Be2HgZnTe4 (Cm)

Be2HgZnTe4 was derived from Be2HgZnSe4 (Cm; itself made from BeZnS2 by substitution) by replacing Se by Te.

HSE06: hybrid DFT, gave the structure
r2SCAN: meta-GGA DFT, relaxed for itself
r2SCAN+SOC: meta-GGA DFT, at the HSE06 geometry
SevenNet-l3i5: machine-learned potential, relaxed for itself

Computing times, on virtual CPUs of a shared Intel Xeon server
Method | k-points | One run
HSE06 | 4×4×3 | 3.8 min on 2 CPUs
r2SCAN | 7×7×4 | 2.5 min on 4 CPUs
r2SCAN+SOC | 7×7×4 | 9.1 min on 2 CPUs
DD-RSH-CAM | 4×4×2 | 5.4 min on 1 CPU
SevenNet-l3i5 | n/a | 1.9 s on 1 CPU
One run is the wall time to compute the 8-atom cell from scratch, at fixed geometry with those k-points, plus any analysis of its bands, orbitals and charges, which differs between methods. One run of DD-RSH-CAM leaves out the run for its permittivity. Semilocal runs correct the energies, forces and stresses of HSE06 for a coarse k-mesh, and a single run's time leaves them out.

The HSE06 k-mesh is coarse, which can put its gap about 0.05 eV off.

The crystal is monoclinic (Cm). Its primitive cell in extended XYZ format, in Å:
8
Lattice="7.0806 -2.1121 -0.0083 7.0806 2.1121 -0.0083 -1.2441 0 7.2291" pbc="T T T"
Be 10.283 0 1.76
Be 2.631 0 5.451
Zn -1.229 0 7.227
Te 2.633 0 0.456
Te 12.673 0 2.103
Te 9.271 0 4.097
Te 5.012 0 5.935
Hg 6.542 0 3.632

Be has 4 Te at 2.42 to 2.56 Å; Zn has 4 Te at 2.60 to 2.66 Å; Hg has 4 Te at 2.77 Å.

Property | Method and value
Band gap (eV) | HSE06 gives 1.81, r2SCAN gives 1.37, r2SCAN+SOC gives 1.12
Formation energy (eV/atom) | HSE06 gives −0.405, r2SCAN gives −0.362, SevenNet-l3i5 gives −0.303
Volume per atom (Å³) | HSE06 gives 27.02, r2SCAN gives 27.13, SevenNet-l3i5 gives 27.97
Bulk modulus (GPa) | SevenNet-l3i5 gives 44
Harmonic-mean hole mass (m_e) | r2SCAN gives 0.27
Shear modulus (GPa) | SevenNet-l3i5 gives 19
Debye temperature from elasticity (K) | SevenNet-l3i5 gives 197

In HSE06 the gap is indirect.

At 0 K, HSE06 finds no imaginary vibration at the zone centre.